Computed properties of Ru3As7P5 (P1)

Ru3As7P5 was derived from RuP4 (P-1) by replacing 58.3% of the P by As in an ordered pattern.

We optimised the atoms and lattice with plane-wave HSE06 in our DFT code. For comparison we relaxed it with r2SCAN (our DFT code) and the machine-learned potential SevenNet-l3i5.

Computing times, on virtual CPUs of a shared AMD EPYC server
Method | k-points | One run
HSE06 (our DFT code) | 3×2×2 | 1.9 min on 1 CPU
r2SCAN (our DFT code) | 6×4×4 | 3.9 min on 1 CPU
r2SCAN+D3(BJ)-ATM (our DFT code) | 6×4×4 | 2.3 min on 4 CPUs
mBEEF (VASP) | 6×4×4 | not given
CAM-B3LYP (our DFT code) | 3×2×2 | 2.4 min on 1 CPU
SevenNet-l3i5 | n/a | under 1 s on 1 CPU
One run is the wall time to compute the 15-atom cell from scratch, at fixed geometry with those k-points, plus any analysis of its bands, orbitals and charges, which differs between methods. Semilocal runs correct the energies, forces and stresses of HSE06 (our DFT code) and CAM-B3LYP (our DFT code) for a coarse k-mesh, and a single run's time leaves them out.

The formation energy's elemental references include orthorhombic P. The HSE06 k-mesh is coarse, which can put its gap about 0.05 eV off.

The crystal is triclinic (P1). Its primitive cell in extended XYZ format, in Å:
15
Lattice="4.8901 -0.0107 0.0037 -1.3646 7.3302 0 -0.0358 -2.876 7.26" pbc="T T T"
As 0.576 -1.072 5.704
As 2.927 5.481 1.543
As -0.02 2.614 6.388
As 3.491 1.812 0.91
As 0.75 1.828 3.304
As 3.031 -0.607 3.185
As 1.863 3.919 5.546
P 2.843 2.608 3.966
P 0.358 5.04 4.042
P 1.626 0.564 1.633
P 1.116 4.273 0.731
P 2.381 0.155 6.527
Ru 0.038 0.009 0.036
Ru -0.547 3.636 2.419
Ru 3.994 0.843 4.912

At 0 K, HSE06 finds no imaginary vibration at the zone centre. Its HSE06 energy of mixing from RuP4 and RuAs4 in the P-1 structure is +34 meV/atom.

Band gap (eV): HSE06 gives 1.48, r2SCAN gives 0.89
Formation energy (eV/atom): HSE06 gives −0.431, r2SCAN gives −0.335, SevenNet-l3i5 gives −0.294
Volume per atom (Å³): HSE06 gives 17.34, r2SCAN gives 17.61, SevenNet-l3i5 gives 17.82
Bulk modulus (GPa): SevenNet-l3i5 gives 123

In HSE06 the gap is indirect. CAM-B3LYP typically makes a semiconductor's gap 2.5 eV too wide. The hybrid CAM-B3LYP in our DFT code disagrees on the band gap, giving 4.20 eV.